Relaxed structures: CrAu5

In CrAu5, one Cr atom in 4 was replaced by Fe, Co or Mo. All runs used one cell of 24 atoms, in which the atoms and the lattice relaxed.

CrAu5 (Cmmm), spin-polarized, relaxed in r2SCAN+rVV10:
{"group": "Cmmm", "cell": {"a": 4.123, "b": 12.264, "c": 4.011}, "sites": [["Au", "2c", 0, 0.5, 0.5], ["Au", "4i", 0, 0.3365, 0], ["Au", "4j", 0, 0.1637, 0.5], ["Cr", "2a", 0, 0, 0]]}

Fe substituting for Cr in CrAu5 (Cmmm), 1 in 4, spin-polarized, relaxed in r2SCAN:
{"group": "Fmmm", "cell": {"a": 8.056, "b": 8.302, "c": 24.572}, "sites": [["Au", "8d", 0.25, 0, 0.25], ["Au", "8e", 0.25, 0.25, 0], ["Au", "8i", 0, 0, 0.1682], ["Au", "8i", 0, 0, 0.3327], ["Au", "16j", 0.25, 0.25, 0.1682], ["Au", "16m", 0, 0.247, 0.0811], ["Au", "16n", 0.25, 0, 0.0811], ["Cr", "4b", 0, 0, 0.5], ["Cr", "8c", 0, 0.25, 0.25], ["Fe", "4a", 0, 0, 0]]}

Fe substituting for Cr in CrAu5 (Cmmm), 1 in 4, spin-polarized, relaxed in PBEsol (doubtful: it relaxed to a cell whose proportions differ from the given one's by over 8%):
{"group": "Fmmm", "cell": {"a": 7.939, "b": 8.196, "c": 24.379}, "sites": [["Au", "8d", 0.25, 0, 0.25], ["Au", "8e", 0.25, 0.25, 0], ["Au", "8i", 0, 0, 0.1681], ["Au", "8i", 0, 0, 0.3324], ["Au", "16j", 0.25, 0.25, 0.1682], ["Au", "16m", 0, 0.2481, 0.0812], ["Au", "16n", 0.2499, 0, 0.0809], ["Cr", "4b", 0, 0, 0.5], ["Cr", "8c", 0, 0.25, 0.25], ["Fe", "4a", 0, 0, 0]]}

Fe substituting for Cr in CrAu5 (Cmmm), 1 in 4, spin-polarized, relaxed in r2SCAN+rVV10:
{"group": "Fmmm", "cell": {"a": 8.001, "b": 8.244, "c": 24.485}, "sites": [["Au", "8d", 0.25, 0, 0.25], ["Au", "8e", 0.25, 0.25, 0], ["Au", "8i", 0, 0, 0.1681], ["Au", "8i", 0, 0, 0.3327], ["Au", "16j", 0.25, 0.25, 0.1681], ["Au", "16m", 0, 0.2475, 0.0812], ["Au", "16n", 0.2498, 0, 0.0812], ["Cr", "4b", 0, 0, 0.5], ["Cr", "8c", 0, 0.25, 0.25], ["Fe", "4a", 0, 0, 0]]}

Co substituting for Cr in CrAu5 (Cmmm), 1 in 4, spin-polarized, relaxed in r2SCAN:
{"group": "Fmmm", "cell": {"a": 8.125, "b": 8.243, "c": 24.495}, "sites": [["Au", "8d", 0.25, 0, 0.25], ["Au", "8e", 0.25, 0.25, 0], ["Au", "8i", 0, 0, 0.1683], ["Au", "8i", 0, 0, 0.3324], ["Au", "16j", 0.25, 0.25, 0.1677], ["Au", "16m", 0, 0.2443, 0.0807], ["Au", "16n", 0.2471, 0, 0.4187], ["Co", "4a", 0, 0, 0], ["Cr", "4b", 0, 0, 0.5], ["Cr", "8c", 0, 0.25, 0.25]]}

Co substituting for Cr in CrAu5 (Cmmm), 1 in 4, spin-polarized, relaxed in PBEsol (doubtful: it relaxed to a cell whose proportions differ from the given one's by over 8%):
{"group": "Fmmm", "cell": {"a": 7.955, "b": 8.185, "c": 24.29}, "sites": [["Au", "8d", 0.25, 0, 0.25], ["Au", "8e", 0.25, 0.25, 0], ["Au", "8i", 0, 0, 0.1681], ["Au", "8i", 0, 0, 0.3328], ["Au", "16j", 0.25, 0.25, 0.168], ["Au", "16m", 0, 0.2475, 0.0809], ["Au", "16n", 0.2494, 0, 0.0805], ["Co", "4a", 0, 0, 0], ["Cr", "4b", 0, 0, 0.5], ["Cr", "8c", 0, 0.25, 0.25]]}

Co substituting for Cr in CrAu5 (Cmmm), 1 in 4, spin-polarized, relaxed in r2SCAN+rVV10:
{"group": "Fmmm", "cell": {"a": 8.072, "b": 8.185, "c": 24.399}, "sites": [["Au", "8d", 0.25, 0, 0.25], ["Au", "8e", 0.25, 0.25, 0], ["Au", "8i", 0, 0, 0.1682], ["Au", "8i", 0, 0, 0.3324], ["Au", "16j", 0.25, 0.25, 0.1677], ["Au", "16m", 0, 0.2448, 0.0808], ["Au", "16n", 0.2474, 0, 0.4186], ["Co", "4a", 0, 0, 0], ["Cr", "4b", 0, 0, 0.5], ["Cr", "8c", 0, 0.25, 0.25]]}

Mo substituting for Cr in CrAu5 (Cmmm), 1 in 4, spin-polarized, relaxed in r2SCAN:
{"group": "Fmmm", "cell": {"a": 8.116, "b": 8.369, "c": 24.466}, "sites": [["Au", "8d", 0.25, 0, 0.25], ["Au", "8e", 0.25, 0.25, 0], ["Au", "8i", 0, 0, 0.1688], ["Au", "8i", 0, 0, 0.3322], ["Au", "16j", 0.25, 0.25, 0.1687], ["Au", "16m", 0, 0.2498, 0.418], ["Au", "16n", 0.2491, 0, 0.4175], ["Cr", "4b", 0, 0, 0.5], ["Cr", "8c", 0, 0.25, 0.25], ["Mo", "4a", 0, 0, 0]]}

Mo substituting for Cr in CrAu5 (Cmmm), 1 in 4, spin-polarized, relaxed in PBEsol (doubtful: it relaxed to a cell whose proportions differ from the given one's by over 8%):
{"group": "Fmmm", "cell": {"a": 8.04, "b": 8.264, "c": 24.13}, "sites": [["Au", "8d", 0.25, 0, 0.25], ["Au", "8e", 0.25, 0.25, 0], ["Au", "8i", 0, 0, 0.1688], ["Au", "8i", 0, 0, 0.3323], ["Au", "16j", 0.25, 0.25, 0.1688], ["Au", "16m", 0, 0.2496, 0.0818], ["Au", "16n", 0.2495, 0, 0.4179], ["Cr", "4b", 0, 0, 0.5], ["Cr", "8c", 0, 0.25, 0.25], ["Mo", "4a", 0, 0, 0]]}

Mo substituting for Cr in CrAu5 (Cmmm), 1 in 4, spin-polarized, relaxed in r2SCAN+rVV10:
{"group": "Fmmm", "cell": {"a": 8.072, "b": 8.312, "c": 24.341}, "sites": [["Au", "8d", 0.25, 0, 0.25], ["Au", "8e", 0.25, 0.25, 0], ["Au", "8i", 0, 0, 0.1687], ["Au", "8i", 0, 0, 0.3321], ["Au", "16j", 0.25, 0.25, 0.1687], ["Au", "16m", 0, 0.2497, 0.4179], ["Au", "16n", 0.2491, 0, 0.4174], ["Cr", "4b", 0, 0, 0.5], ["Cr", "8c", 0, 0.25, 0.25], ["Mo", "4a", 0, 0, 0]]}
